Relaxed structures: Ga2AlP2As

In Ga2AlP2As, one Al atom in 4 was replaced by Mg, Si or Ge. All runs used one cell of 24 atoms, in which the atoms and the lattice relaxed.

Ga2AlP2As (P3m1), relaxed in r2SCAN (VASP):
{"group": "P3m1", "cell": {"a": 3.91, "c": 9.572}, "sites": [["Al", "1c", "2/3", "1/3", 0.6727], ["As", "1b", "1/3", "2/3", 0.5829], ["Ga", "1a", 0, 0, 0.0005], ["Ga", "1b", "1/3", "2/3", 0.3268], ["P", "1a", 0, 0, 0.2472], ["P", "1c", "2/3", "1/3", 0.9198]]}

Ga2AlP2As (P3m1), relaxed in PBEsol+D3(BJ) (GPAW):
{"group": "P3m1", "cell": {"a": 3.894, "c": 9.525}, "sites": [["Al", "1c", "2/3", "1/3", 0.6728], ["As", "1a", 0, 0, 0.5832], ["Ga", "1a", 0, 0, 0.3272], ["Ga", "1b", "1/3", "2/3", 0], ["P", "1b", "1/3", "2/3", 0.2474], ["P", "1c", "2/3", "1/3", 0.9193]]}

Mg substituting for Al in Ga2AlP2As (P3m1), 1 in 4, spin-polarized, relaxed in r2SCAN (VASP):
{"group": "P3m1", "cell": {"a": 7.805, "c": 9.715}, "sites": [["Al", "3d", 0.0005, 0.5003, 0.3256], ["As", "1c", "2/3", "1/3", 0.4161], ["As", "3d", 0.1716, 0.3432, 0.4256], ["Ga", "1b", "1/3", "2/3", 0.0032], ["Ga", "1c", "2/3", "1/3", 0.6689], ["Ga", "3d", 0.168, 0.3359, 0.6766], ["Ga", "3d", 0.3335, 0.1667, 0.9956], ["Mg", "1a", 0, 0, 0.3174], ["P", "1a", 0, 0, 0.0654], ["P", "1b", "1/3", "2/3", 0.7607], ["P", "3d", 0.3364, 0.1682, 0.7516], ["P", "3d", 0.5005, 0.0011, 0.0811]]}

Mg substituting for Al in Ga2AlP2As (P3m1), 1 in 4, spin-polarized, relaxed in PBEsol (Quantum ESPRESSO):
{"group": "P3m1", "cell": {"a": 7.784, "c": 9.713}, "sites": [["Al", "3d", 0.0014, 0.5007, 0.3254], ["As", "1c", "2/3", "1/3", 0.4161], ["As", "3d", 0.1708, 0.3416, 0.4268], ["Ga", "1b", "1/3", "2/3", 0.0036], ["Ga", "1c", "2/3", "1/3", 0.6683], ["Ga", "3d", 0.168, 0.336, 0.6777], ["Ga", "3d", 0.3343, 0.1671, 0.995], ["Mg", "1a", 0, 0, 0.3148], ["P", "1a", 0, 0, 0.0633], ["P", "1b", "1/3", "2/3", 0.7615], ["P", "3d", 0.3369, 0.1684, 0.7517], ["P", "3d", 0.5006, 0.0012, 0.0809]]}

Mg substituting for Al in Ga2AlP2As (P3m1), 1 in 4, spin-polarized, relaxed in PBEsol+D3(BJ) (GPAW):
{"group": "P3m1", "cell": {"a": 7.763, "c": 9.676}, "sites": [["Al", "3d", 0.002, 0.501, 0.326], ["As", "1c", "2/3", "1/3", 0.4148], ["As", "3d", 0.1704, 0.3407, 0.4257], ["Ga", "1b", "1/3", "2/3", 0.0042], ["Ga", "1c", "2/3", "1/3", 0.6666], ["Ga", "3d", 0.168, 0.336, 0.6764], ["Ga", "3d", 0.3346, 0.1673, 0.9955], ["Mg", "1a", 0, 0, 0.3156], ["P", "1a", 0, 0, 0.0651], ["P", "1b", "1/3", "2/3", 0.7613], ["P", "3d", 0.337, 0.1685, 0.7514], ["P", "3d", 0.5007, 0.0013, 0.0824]]}

Si substituting for Al in Ga2AlP2As (P3m1), 1 in 4, relaxed in r2SCAN (VASP):
{"group": "P3m1", "cell": {"a": 7.81, "c": 9.531}, "sites": [["Al", "3d", 0.5021, 0.0042, 0.3234], ["As", "1c", "2/3", "1/3", 0.4194], ["As", "3d", 0.1652, 0.3304, 0.4138], ["Ga", "1b", "1/3", "2/3", 0.9958], ["Ga", "1c", "2/3", "1/3", 0.6783], ["Ga", "3d", 0.1651, 0.3302, 0.6741], ["Ga", "3d", 0.3344, 0.1672, 0.0027], ["P", "1a", 0, 0, 0.0892], ["P", "1b", "1/3", "2/3", 0.7466], ["P", "3d", 0.0008, 0.5004, 0.0783], ["P", "3d", 0.3312, 0.1656, 0.7552], ["Si", "1a", 0, 0, 0.3282]]}

Si substituting for Al in Ga2AlP2As (P3m1), 1 in 4, relaxed in PBEsol (Quantum ESPRESSO):
{"group": "P3m1", "cell": {"a": 7.8, "c": 9.529}, "sites": [["Al", "3d", 0.5024, 0.0047, 0.3226], ["As", "1c", "2/3", "1/3", 0.4212], ["As", "3d", 0.1653, 0.3306, 0.4142], ["Ga", "1b", "1/3", "2/3", 0.9951], ["Ga", "1c", "2/3", "1/3", 0.6801], ["Ga", "3d", 0.1652, 0.3304, 0.6744], ["Ga", "3d", 0.3341, 0.1671, 0.003], ["P", "1a", 0, 0, 0.0886], ["P", "1b", "1/3", "2/3", 0.7463], ["P", "3d", 0.0012, 0.5006, 0.0774], ["P", "3d", 0.3313, 0.1657, 0.7557], ["Si", "1a", 0, 0, 0.3276]]}

Si substituting for Al in Ga2AlP2As (P3m1), 1 in 4, relaxed in PBEsol+D3(BJ) (GPAW):
{"group": "P3m1", "cell": {"a": 7.776, "c": 9.477}, "sites": [["Al", "3d", 0.5023, 0.0047, 0.3235], ["As", "1c", "2/3", "1/3", 0.4205], ["As", "3d", 0.1654, 0.3307, 0.4132], ["Ga", "1b", "1/3", "2/3", 0.9952], ["Ga", "1c", "2/3", "1/3", 0.6789], ["Ga", "3d", 0.1652, 0.3304, 0.6729], ["Ga", "3d", 0.3335, 0.1667, 0.0037], ["P", "1a", 0, 0, 0.0901], ["P", "1b", "1/3", "2/3", 0.7454], ["P", "3d", 0.0014, 0.5007, 0.0785], ["P", "3d", 0.3311, 0.1655, 0.7552], ["Si", "1a", 0, 0, 0.3289]]}

Ge substituting for Al in Ga2AlP2As (P3m1), 1 in 4, relaxed in r2SCAN (VASP):
{"group": "P3m1", "cell": {"a": 7.831, "c": 9.57}, "sites": [["Al", "3d", 0.5019, 0.0038, 0.3243], ["As", "1c", "2/3", "1/3", 0.4184], ["As", "3d", 0.1706, 0.3412, 0.4169], ["Ga", "1b", "1/3", "2/3", 0.9985], ["Ga", "1c", "2/3", "1/3", 0.6748], ["Ga", "3d", 0.1664, 0.3327, 0.6744], ["Ga", "3d", 0.3341, 0.1671, 0.0007], ["Ge", "1a", 0, 0, 0.3301], ["P", "1a", 0, 0, 0.0813], ["P", "1b", "1/3", "2/3", 0.7511], ["P", "3d", 0.0002, 0.5001, 0.0791], ["P", "3d", 0.3324, 0.1662, 0.7532]]}

Ge substituting for Al in Ga2AlP2As (P3m1), 1 in 4, relaxed in PBEsol (Quantum ESPRESSO):
{"group": "P3m1", "cell": {"a": 7.827, "c": 9.546}, "sites": [["Al", "3d", 0.5024, 0.0048, 0.3228], ["As", "1c", "2/3", "1/3", 0.4202], ["As", "3d", 0.1702, 0.3404, 0.417], ["Ga", "1b", "1/3", "2/3", 0.9986], ["Ga", "1c", "2/3", "1/3", 0.6779], ["Ga", "3d", 0.1662, 0.3324, 0.6757], ["Ga", "3d", 0.3342, 0.1671, 0.0009], ["Ge", "1a", 0, 0, 0.3296], ["P", "1a", 0, 0, 0.0816], ["P", "1b", "1/3", "2/3", 0.7506], ["P", "3d", 0.0004, 0.5002, 0.0774], ["P", "3d", 0.3321, 0.1661, 0.7534]]}

Ge substituting for Al in Ga2AlP2As (P3m1), 1 in 4, relaxed in PBEsol+D3(BJ) (GPAW):
{"group": "P3m1", "cell": {"a": 7.799, "c": 9.51}, "sites": [["Al", "3d", 0.5026, 0.0051, 0.3234], ["As", "1c", "2/3", "1/3", 0.4196], ["As", "3d", 0.1705, 0.341, 0.4159], ["Ga", "1b", "1/3", "2/3", 0.9989], ["Ga", "1c", "2/3", "1/3", 0.6767], ["Ga", "3d", 0.1663, 0.3326, 0.6738], ["Ga", "3d", 0.3336, 0.1668, 0.0015], ["Ge", "1a", 0, 0, 0.3313], ["P", "1a", 0, 0, 0.0835], ["P", "1b", "1/3", "2/3", 0.7502], ["P", "3d", 0.0003, 0.5001, 0.0787], ["P", "3d", 0.3318, 0.1659, 0.7532]]}
